Relaxed structures from a DFT study of Mo on C's site in C (Fd-3m)

They can include metastable forms, forms that only their symmetry keeps from distorting, and reference structures, such as a clean host or a free molecule. Many lattices were held, and may come from another functional.

A supercell with the defect (63 C and 1 Mo atoms, charge -1, net moment 1 μB), relaxed in r2SCAN:
64
Lattice="0 0 7.1222 0 -7.1222 0 7.1222 0 0" pbc="T T T"
Mo 0.446 -6.678 0.445
C 4.007 -6.677 0.445
C 2.268 -4.85 0.419
C 0.445 -3.116 0.445
C 4.007 -3.116 0.445
C 5.745 -1.382 0.419
C 5.745 -4.85 0.472
C 2.268 -1.382 0.472
C 3.117 -5.789 1.33
C 1.334 -4 1.333
C 4.869 -3.977 1.331
C 3.144 -2.255 1.331
C 6.679 -2.232 1.333
C 4.896 -0.443 1.33
C 6.502 -5.608 1.511
C 1.511 -0.625 1.511
C 3.999 -4.895 2.227
C 2.229 -3.125 2.229
C 5.784 -3.107 2.229
C 4.014 -1.337 2.227
C 2.261 -6.699 2.26
C 5.753 -6.656 2.26
C 0.419 -4.85 2.268
C 0.472 -1.382 2.268
C 1.33 -5.789 3.117
C 4.873 -5.794 3.14
C 3.114 -4.011 3.113
C 6.682 -3.977 3.143
C 1.331 -2.255 3.144
C 4.899 -2.222 3.113
C 3.14 -0.439 3.14
C 6.683 -0.443 3.117
C 0.445 -6.677 4.006
C 4.007 -6.677 4.006
C 2.227 -4.895 3.999
C 5.786 -4.895 4.014
C 0.445 -3.116 4.006
C 4.007 -3.116 4.006
C 2.227 -1.337 4.014
C 5.786 -1.337 3.999
C 3.14 -5.794 4.873
C 6.683 -5.789 4.896
C 1.331 -3.977 4.869
C 4.899 -4.011 4.899
C 6.682 -2.255 4.869
C 3.114 -2.222 4.899
C 1.33 -0.443 4.896
C 4.873 -0.439 4.873
C 0.472 -4.85 5.745
C 0.419 -1.382 5.745
C 2.261 -6.656 5.752
C 5.753 -6.699 5.752
C 4.014 -4.895 5.786
C 2.229 -3.107 5.784
C 5.784 -3.125 5.784
C 3.999 -1.337 5.786
C 1.511 -5.608 6.502
C 6.502 -0.625 6.502
C 4.896 -5.789 6.683
C 3.144 -3.977 6.682
C 6.679 -4 6.679
C 4.869 -2.255 6.682
C 1.334 -2.232 6.679
C 3.117 -0.443 6.683

A supercell with the defect (215 C and 1 Mo atoms, charge -1, net moment 1 μB), relaxed in r2SCAN:
216
Lattice="0 0 10.6834 0 -10.6834 0 10.6834 0 0" pbc="T T T"
C 4.009 -10.238 0.445
C 7.566 -10.238 0.445
C 5.787 -8.455 0.445
C 2.274 -8.404 0.418
C 0.445 -6.668 0.445
C 4.027 -6.656 0.441
C 7.546 -6.655 0.449
C 2.229 -4.897 0.445
C 5.787 -4.897 0.445
C 9.345 -4.896 0.445
C 0.446 -3.125 0.445
C 4.028 -3.138 0.449
C 7.546 -3.138 0.441
C 9.3 -1.391 0.418
C 5.787 -1.338 0.445
Mo 0.438 -10.239 0.453
C 9.298 -8.4 0.473
C 2.276 -1.392 0.472
C 3.122 -9.349 1.33
C 6.674 -9.345 1.338
C 1.333 -7.552 1.334
C 4.9 -7.562 1.336
C 8.417 -7.523 1.336
C 3.122 -5.782 1.336
C 6.667 -5.777 1.336
C 10.235 -5.781 1.338
C 1.338 -4.012 1.338
C 4.907 -4.016 1.335
C 8.452 -4.01 1.336
C 3.157 -2.27 1.335
C 6.674 -2.231 1.336
C 10.24 -2.241 1.333
C 4.9 -0.447 1.338
C 8.452 -0.443 1.33
C 10.056 -9.159 1.518
C 1.517 -0.631 1.513
C 5.787 -10.238 2.227
C 4.008 -8.457 2.224
C 7.551 -8.448 2.234
C 2.226 -6.673 2.226
C 5.784 -6.674 2.228
C 9.338 -6.657 2.235
C 0.445 -4.896 2.229
C 4.011 -4.899 2.228
C 7.563 -4.894 2.228
C 2.236 -3.136 2.235
C 5.789 -3.119 2.228
C 9.348 -3.12 2.226
C 4.022 -1.345 2.233
C 7.566 -1.336 2.224
C 2.267 -10.261 2.265
C 9.306 -10.214 2.268
C 0.417 -8.4 2.275
C 0.472 -1.391 2.274
C 1.329 -9.349 3.121
C 4.899 -9.347 3.12
C 3.114 -7.568 3.114
C 6.67 -7.563 3.121
C 1.336 -5.782 3.122
C 4.896 -5.788 3.117
C 8.452 -5.778 3.122
C 3.121 -4.014 3.121
C 6.677 -4.005 3.117
C 10.237 -4.01 3.122
C 4.903 -2.23 3.121
C 8.459 -2.225 3.114
C 6.674 -0.446 3.12
C 10.244 -0.443 3.122
C 8.421 -9.348 3.152
C 10.238 -7.523 3.157
C 1.336 -2.269 3.156
C 3.151 -0.444 3.151
C 0.445 -10.238 4.008
C 4.024 -10.242 4.024
C 7.549 -10.235 4.025
C 2.225 -8.457 4.007
C 5.784 -8.456 4.009
C 9.34 -8.448 4.022
C 0.441 -6.655 4.028
C 4.006 -6.678 4.006
C 7.565 -6.674 4.009
C 2.229 -4.899 4.01
C 5.787 -4.897 4.007
C 9.345 -4.894 4.011
C 0.449 -3.138 4.027
C 4.009 -3.119 4.009
C 7.568 -3.115 4.006
C 2.234 -1.345 4.022
C 5.789 -1.338 4.009
C 9.349 -1.336 4.007
C 3.12 -9.347 4.899
C 6.669 -9.348 4.905
C 10.236 -9.345 4.9
C 1.336 -7.562 4.9
C 4.896 -7.566 4.896
C 8.453 -7.563 4.904
C 3.117 -5.788 4.896
C 6.676 -5.786 4.898
C 10.238 -5.777 4.907
C 1.335 -4.016 4.906
C 4.898 -4.007 4.898
C 8.456 -4.005 4.896
C 3.12 -2.23 4.903
C 6.678 -2.226 4.896
C 10.238 -2.231 4.9
C 1.337 -0.447 4.9
C 4.905 -0.445 4.905
C 8.454 -0.446 4.899
C 2.228 -10.238 5.787
C 5.787 -10.238 5.787
C 9.346 -10.238 5.787
C 0.445 -8.455 5.787
C 4.009 -8.456 5.784
C 7.564 -8.456 5.789
C 2.228 -6.674 5.784
C 5.787 -6.676 5.787
C 9.346 -6.674 5.789
C 0.446 -4.897 5.787
C 4.008 -4.897 5.787
C 7.566 -4.897 5.787
C 2.228 -3.119 5.789
C 5.787 -3.117 5.787
C 9.346 -3.119 5.784
C 0.445 -1.338 5.786
C 4.009 -1.338 5.789
C 7.565 -1.338 5.784
C 1.337 -9.346 6.674
C 4.904 -9.348 6.669
C 8.454 -9.347 6.674
C 3.12 -7.563 6.671
C 6.678 -7.566 6.678
C 10.238 -7.562 6.674
C 1.335 -5.777 6.667
C 4.898 -5.786 6.676
C 8.456 -5.788 6.678
C 3.117 -4.005 6.677
C 6.676 -4.007 6.676
C 10.238 -4.016 6.667
C 1.336 -2.231 6.673
C 4.896 -2.227 6.678
C 8.453 -2.23 6.67
C 3.12 -0.446 6.674
C 6.669 -0.445 6.669
C 10.236 -0.447 6.674
C 4.024 -10.235 7.55
C 7.55 -10.242 7.549
C 0.449 -6.656 7.546
C 0.441 -3.138 7.545
C 0.445 -10.238 7.565
C 5.789 -8.456 7.564
C 9.35 -8.457 7.566
C 2.233 -8.449 7.552
C 4.009 -6.675 7.565
C 7.568 -6.678 7.568
C 2.229 -4.894 7.563
C 5.787 -4.897 7.566
C 9.345 -4.899 7.563
C 4.006 -3.116 7.568
C 7.565 -3.119 7.564
C 2.225 -1.336 7.566
C 5.785 -1.338 7.564
C 9.34 -1.345 7.551
C 3.151 -9.349 8.423
C 1.336 -7.524 8.418
C 10.238 -2.27 8.417
C 8.422 -0.444 8.422
C 6.674 -9.347 8.454
C 10.244 -9.349 8.452
C 4.903 -7.563 8.453
C 8.459 -7.568 8.459
C 3.121 -5.779 8.452
C 6.677 -5.788 8.456
C 10.237 -5.782 8.452
C 1.336 -4.011 8.452
C 4.896 -4.005 8.456
C 8.452 -4.014 8.452
C 3.115 -2.225 8.459
C 6.67 -2.23 8.453
C 1.33 -0.444 8.452
C 4.899 -0.446 8.454
C 9.308 -10.261 9.307
C 2.266 -10.216 9.308
C 5.787 -10.238 9.346
C 7.566 -8.457 9.349
C 0.472 -8.404 9.3
C 4.022 -8.449 9.34
C 2.235 -6.658 9.338
C 5.789 -6.674 9.345
C 9.348 -6.673 9.348
C 0.445 -4.897 9.344
C 4.011 -4.894 9.345
C 7.563 -4.899 9.345
C 2.226 -3.121 9.347
C 5.785 -3.119 9.345
C 9.339 -3.136 9.338
C 0.418 -1.392 9.298
C 4.008 -1.336 9.349
C 7.552 -1.345 9.34
C 1.512 -9.166 10.062
C 10.06 -0.631 10.056
C 4.9 -9.346 10.236
C 8.452 -9.349 10.244
C 6.673 -7.562 10.238
C 10.24 -7.552 10.24
C 3.156 -7.524 10.238
C 1.338 -5.781 10.235
C 4.906 -5.777 10.238
C 8.452 -5.782 10.238
C 3.122 -4.011 10.237
C 6.667 -4.016 10.238
C 10.235 -4.012 10.235
C 8.417 -2.269 10.238
C 1.334 -2.241 10.24
C 4.9 -2.231 10.238
C 3.122 -0.444 10.244
C 6.674 -0.447 10.236

A supercell with the defect (63 C and 1 Mo atoms, charge -1, net moment 1 μB), relaxed in HSE06 with r2SCAN's correction to the forces for the k-mesh:
64
Lattice="0 0 7.0868 0 -7.0868 0 7.0868 0 0" pbc="T T T"
Mo 0.444 -6.645 0.442
C 3.987 -6.645 0.442
C 2.257 -4.831 0.419
C 0.444 -3.101 0.442
C 3.987 -3.101 0.442
C 5.717 -1.371 0.419
C 5.717 -4.831 0.465
C 2.257 -1.371 0.465
C 3.102 -5.76 1.326
C 1.325 -3.983 1.326
C 4.844 -3.959 1.325
C 3.127 -2.241 1.325
C 6.646 -2.216 1.326
C 4.869 -0.439 1.326
C 6.465 -5.579 1.507
C 1.506 -0.62 1.507
C 3.98 -4.871 2.216
C 2.217 -3.109 2.216
C 5.757 -3.094 2.216
C 3.994 -1.331 2.216
C 2.257 -6.668 2.255
C 5.718 -6.622 2.255
C 0.421 -4.831 2.255
C 0.467 -1.371 2.255
C 1.325 -5.76 3.103
C 4.845 -5.762 3.128
C 3.097 -3.988 3.098
C 6.648 -3.959 3.128
C 1.323 -2.241 3.128
C 4.874 -2.211 3.098
C 3.126 -0.437 3.128
C 6.646 -0.439 3.103
C 0.444 -6.645 3.985
C 3.987 -6.645 3.985
C 2.217 -4.871 3.978
C 5.757 -4.871 3.993
C 0.444 -3.101 3.985
C 3.987 -3.101 3.985
C 2.217 -1.331 3.993
C 5.757 -1.331 3.978
C 3.126 -5.762 4.846
C 1.323 -3.959 4.846
C 6.648 -2.241 4.846
C 4.845 -0.437 4.846
C 6.646 -5.76 4.871
C 4.874 -3.988 4.876
C 3.097 -2.211 4.876
C 1.325 -0.439 4.871
C 5.718 -6.668 5.716
C 2.257 -6.622 5.716
C 0.467 -4.831 5.716
C 0.421 -1.371 5.716
C 3.994 -4.871 5.755
C 2.217 -3.094 5.755
C 5.757 -3.109 5.755
C 3.98 -1.331 5.755
C 1.506 -5.579 6.467
C 6.465 -0.62 6.467
C 4.869 -5.76 6.648
C 3.127 -3.959 6.65
C 6.646 -3.983 6.648
C 1.325 -2.216 6.648
C 4.844 -2.241 6.65
C 3.102 -0.439 6.648

A supercell with the defect (63 C and 1 Mo atoms, charge -1, net moment 1 μB), relaxed in PBEsol with r2SCAN's correction to the forces for the k-mesh:
64
Lattice="0 0 7.1099 0 -7.1099 0 7.1099 0 0" pbc="T T T"
Mo 0.445 -6.666 0.444
C 4 -6.666 0.444
C 2.264 -4.848 0.422
C 0.445 -3.111 0.444
C 4 -3.111 0.444
C 5.737 -1.375 0.422
C 5.737 -4.848 0.465
C 2.264 -1.375 0.465
C 3.112 -5.779 1.331
C 1.329 -3.996 1.331
C 4.86 -3.972 1.33
C 3.137 -2.248 1.33
C 6.668 -2.223 1.331
C 4.885 -0.44 1.331
C 6.486 -5.598 1.512
C 1.511 -0.622 1.512
C 3.993 -4.887 2.223
C 2.225 -3.119 2.223
C 5.776 -3.104 2.223
C 4.008 -1.336 2.223
C 2.263 -6.688 2.262
C 5.737 -6.645 2.262
C 0.424 -4.848 2.262
C 0.467 -1.375 2.262
C 1.329 -5.779 3.114
C 4.86 -5.78 3.138
C 3.107 -4.001 3.109
C 6.669 -3.972 3.138
C 1.328 -2.248 3.138
C 4.89 -2.218 3.109
C 3.136 -0.439 3.138
C 6.668 -0.44 3.114
C 0.445 -6.666 3.998
C 4 -6.666 3.998
C 2.225 -4.887 3.991
C 5.776 -4.887 4.006
C 0.445 -3.111 3.998
C 4 -3.111 3.998
C 2.225 -1.336 4.006
C 5.776 -1.336 3.991
C 3.136 -5.78 4.862
C 6.668 -5.779 4.887
C 1.328 -3.972 4.862
C 4.89 -4.001 4.892
C 3.107 -2.218 4.892
C 6.669 -2.248 4.862
C 1.329 -0.44 4.887
C 4.86 -0.439 4.862
C 5.737 -6.688 5.735
C 2.263 -6.645 5.735
C 0.467 -4.848 5.735
C 0.424 -1.375 5.735
C 4.008 -4.887 5.774
C 2.225 -3.104 5.774
C 5.776 -3.119 5.774
C 3.993 -1.336 5.774
C 1.511 -5.598 6.488
C 6.486 -0.622 6.488
C 4.885 -5.779 6.67
C 3.137 -3.972 6.671
C 6.668 -3.996 6.67
C 1.329 -2.223 6.67
C 4.86 -2.248 6.671
C 3.112 -0.44 6.67
